Relaxed structures: CaGa4O7

In CaGa4O7, one Ga atom in 8 (site 2 of 2) was replaced by Be, Nb or Rh. All runs used one cell of 24 atoms, in which the atoms and the lattice relaxed.

Be substituting for Ga (site 2 of 2) in CaGa4O7 (C2/c), 1 in 8, spin-polarized, relaxed in r2SCAN:
24
Lattice="1.4172 -0.0163 -5.3465 -6.4888 -4.5643 -0.0574 -6.4485 4.5059 -0.0197" pbc="T T T"
O -10.149 -0.477 -4.943
O -2.698 0.508 -4.857
O -3.714 -2.414 -4.586
Ga -0.908 0.768 -4.318
Ga -7.077 -0.608 -4.067
Ca -5.285 2.67 -4.054
Ga -3.841 -0.732 -4.004
O -5.425 0.229 -3.995
Be -9.882 0.716 -3.798
O -7.081 -2.293 -3.417
O -0.583 -0.618 -3.151
O -8.285 0.516 -3.239
O -10.817 0.533 -2.443
O -3.396 -0.614 -2.189
O -4.496 2.245 -1.945
Ga -1.616 -0.796 -1.657
Ga -7.766 0.557 -1.465
Ca -6.03 -2.715 -1.362
O -6.148 -0.339 -1.354
Ga -4.549 0.565 -1.329
Ga -10.618 -0.756 -1.143
O -7.708 2.202 -0.738
O -8.854 -0.634 -0.546
O -1.314 0.591 -0.484

Be substituting for Ga (site 2 of 2) in CaGa4O7 (C2/c), 1 in 8, spin-polarized, relaxed in PBEsol:
24
Lattice="1.416 -0.0179 -5.3453 -6.4829 -4.5676 -0.0587 -6.4417 4.5077 -0.018" pbc="T T T"
O -10.139 -0.494 -4.919
O -2.697 0.515 -4.865
O -3.714 -2.426 -4.592
Ga -0.9 0.768 -4.329
Ga -7.071 -0.61 -4.053
Ca -5.273 2.667 -4.054
Ga -3.838 -0.737 -4.016
O -5.419 0.243 -3.988
Be -9.882 0.706 -3.789
O -7.071 -2.303 -3.407
O -0.582 -0.638 -3.174
O -8.284 0.521 -3.229
O -10.82 0.541 -2.432
O -3.394 -0.626 -2.193
O -4.498 2.255 -1.957
Ga -1.608 -0.795 -1.666
Ga -7.759 0.56 -1.452
Ca -6.018 -2.71 -1.361
O -6.143 -0.356 -1.352
Ga -4.548 0.57 -1.343
Ga -10.617 -0.754 -1.132
O -7.688 2.211 -0.726
O -8.844 -0.644 -0.538
O -1.296 0.603 -0.5

Rh substituting for Ga (site 2 of 2) in CaGa4O7 (C2/c), 1 in 8, relaxed in r2SCAN:
24
Lattice="1.4126 0.0228 -5.4624 -6.4827 -4.3557 -0.0283 -6.7254 4.7064 -0.1311" pbc="T T T"
O -10.448 0.01 -5.22
O -2.756 0.721 -5.116
O -4.171 -2.018 -4.86
Ga -0.962 0.777 -4.532
Ga -4.038 -0.32 -4.256
Ca -5.539 2.978 -4.2
O -5.605 0.626 -4.143
Ga -7.143 -0.413 -4.017
Rh -9.988 1.391 -3.892
O -7.015 -2.147 -3.545
O -0.687 -0.621 -3.333
O -8.467 0.357 -3.012
O -3.485 -0.47 -2.433
O -10.991 0.953 -2.319
O -4.624 2.44 -2.068
Ga -1.705 -0.793 -1.807
Ca -6.159 -2.578 -1.482
Ga -4.606 0.725 -1.493
O -6.212 -0.155 -1.403
Ga -7.822 0.723 -1.308
Ga -10.684 -0.434 -1.129
O -7.964 2.482 -0.892
O -1.465 0.602 -0.641
O -9.01 -0.356 -0.359

Rh substituting for Ga (site 2 of 2) in CaGa4O7 (C2/c), 1 in 8, relaxed in PBEsol:
24
Lattice="1.4204 0.037 -5.4891 -6.4732 -4.3743 -0.0054 -6.6726 4.6633 -0.1209" pbc="T T T"
O -10.42 -0.025 -5.217
O -2.733 0.729 -5.155
O -4.119 -2.052 -4.887
Ga -0.934 0.781 -4.564
Ga -3.995 -0.336 -4.29
Ca -5.48 2.942 -4.227
O -5.566 0.612 -4.13
Ga -7.108 -0.432 -3.997
Rh -10.001 1.328 -3.85
O -6.965 -2.172 -3.532
O -0.64 -0.606 -3.345
O -8.46 0.324 -2.999
O -3.46 -0.48 -2.461
O -10.872 0.959 -2.208
O -4.6 2.435 -2.089
Ga -1.684 -0.804 -1.83
Ca -6.155 -2.611 -1.472
Ga -4.59 0.711 -1.52
O -6.187 -0.2 -1.395
Ga -7.805 0.685 -1.289
Ga -10.639 -0.49 -1.072
O -7.888 2.449 -0.869
O -1.459 0.605 -0.661
O -8.946 -0.44 -0.326
